Computed properties of Be2PbSiP4 (I-4)

Be2PbSiP4 was modelled from Be2GeSiP4 (I-4) by replacing Ge by Pb.

Method
We optimised the atoms and lattice with plane-wave r2SCAN, keeping the symmetry. We then ran the hybrid HSE06 on the result.

Computing times, on virtual CPUs of a shared AMD EPYC server
Method | k-points | One run
r2SCAN | 10×10×10 | 1.9 min on 1 CPU
HSE06 | 6×6×6 | 66 s on 2 CPUs
One run is the wall time to compute the 8-atom cell from scratch, at fixed geometry with those k-points, plus any analysis of its bands, orbitals and charges, which differs between methods.

Spin-orbit coupling is left out of the properties listed below, though the crystal holds Pb. The formation energy's elemental references include orthorhombic P. For the thermal conductivity, force constants were fitted to randomly displaced supercells, with k-meshes of their own, for the phonons' Boltzmann equation with three-phonon, four-phonon and isotope scattering. The crystal is perfect, ordered and at its 0 K volume, and conduction and scattering by electrons are left out. With r2SCAN or PBEsol, half of about 90 measured crystals came within a fifth and nine in ten within a factor of 2, not counting the softest and most anharmonic, for which no value is given. Where a gap was too narrow for Born charges, long-range dipole forces are left out, which in tests changed a value by up to about 10%. A random alloy can conduct several times less than an ordered one, and tens of times less if its masses differ widely.

Properties
Property | r2SCAN | HSE06
Band gap (eV) | 0.20 | 0.61
Formation energy (eV/atom) | −0.255 | n/a
Volume per atom (Å³) | 18.69 | n/a
Mean lattice thermal conductivity at 300 K (W/(m K)) | 28.2 | n/a

r2SCAN+rVV10 in a DFT program has no result, as its electronic state failed the program's own checks.

Stability
At 0 K, r2SCAN finds no imaginary vibration at the zone centre.

Structure
The crystal is tetragonal (I-4). Its primitive cell in POSCAR format:
Be2PbSiP4
1.0
-2.6502 2.6502 5.3208
2.6502 -2.6502 5.3208
2.6502 2.6502 -5.3208
Be Si P Pb
2 1 4 1
Direct
0 0 0
0.25 0.75 0.5
0.75 0.25 0.5
0.9233 0.3563 0.0087
0.6437 0.6524 0.5671
0.3476 0.9147 0.9913
0.0853 0.0767 0.4329
0.5 0.5 0